Crystal record: Ta3RuS7Se (P3m1)

Ta3RuS7Se was built from Ta3NbS7Se (P3m1; itself made from TaS2 by substitution) by replacing Nb by Ru.

How was it computed?
PBE+D3(BJ): plane-wave DFT, gave the structure

Computing times, on virtual CPUs of a shared Intel Xeon (Granite Rapids) server
Method | k-points | One run
PBE+D3(BJ) | 11×11×1 | 71 s on 1 CPU
One run is the wall time to compute the 12-atom cell from scratch, at fixed geometry with those k-points, plus any analysis of its bands, orbitals and charges, which differs between methods.

A machine-learned potential finds that this structure, once disturbed, distorts and gains at least 5 meV per atom. The density of states is a broadened average over interpolated bands, and can be 20% or more from the value at the Fermi level itself. The formation energy's elemental references include the S8 molecule.

Where are the atoms?
The crystal is trigonal (P3m1). Its primitive cell in extended XYZ format, in Å:
12
Lattice="-3.3207 0 0 1.6603 -2.8758 0 0 0 22.7017" pbc="T T T"
S 0 -1.917 1.245
S 0 0 7.05
S 0 -1.917 4.36
S 0 -1.917 12.883
S 0 0 18.124
S 0 0 21.232
S 0 -1.917 15.672
Se 0 0 10.309
Ru -1.66 -0.959 14.275
Ta -1.66 -0.959 2.801
Ta -1.66 -0.959 8.576
Ta -1.66 -0.959 19.685

What does the calculation predict?
Formation energy (eV/atom): PBE+D3(BJ) gives −0.918
Volume per atom (Å³): PBE+D3(BJ) gives 18.07
Density of states within 0.4 eV of E_F (states/eV per atom): PBE+D3(BJ) gives 0.62

It has no band gap in PBE+D3(BJ), and the states at the Fermi level are mainly Ta d and S p.